Crystal record: SmCo2Al3 (P6/mmm)

SmCo2Al3 was derived from SmPd2Al3 (P6/mmm) by replacing Pd by Co.

Method
Structure relaxed by PBEsol in the program VASP. Relaxed separately: the machine-learned potential PET-OMat-S.

Computing times, on virtual CPUs of a shared Intel Xeon server
Method | k-points | One run
PBEsol (VASP) | 8×8×9 | 2.8 min on 4 CPUs
PET-OMat-S | n/a | under 1 s on 1 CPU
One run is the wall time to compute the 6-atom cell from scratch, at fixed geometry with those k-points, plus any analysis of its bands, orbitals and charges, which differs between methods.

PBEsol: Without U the 4f levels lie too near the Fermi level. The density of states is a broadened average over interpolated bands, and can be 20% or more from the value at the Fermi level itself. The spins were started parallel, and another order may lie lower.

Structure
The crystal is hexagonal (P6/mmm). Its primitive cell in fractional coordinates:
a, b, c = 5.389, 5.389, 3.767 Å; α, β, γ = 90°, 90°, 120°
Al 0.5 0 0.5
Al 0.5 0.5 0.5
Al 0 0.5 0.5
Co 0.3333 0.6667 0
Co 0.6667 0.3333 0
Sm 0 0 0

Stability
At 0 K, PET-OMat-S finds no imaginary vibration in a supercell of 48 atoms.

Properties
Property | PBEsol | PET-OMat-S
Formation energy (eV/atom) | −0.400 | −0.484
Spin moment per atom (μB) | 1.04 | n/a
Volume per atom (Å³) | 15.79 | 16.15
Bulk modulus (GPa) | n/a | 112
Density of states at E_F (states/eV per atom) | 2.19 | n/a

It has no band gap in PBEsol, and the states at the Fermi level are mainly Sm f and Co d.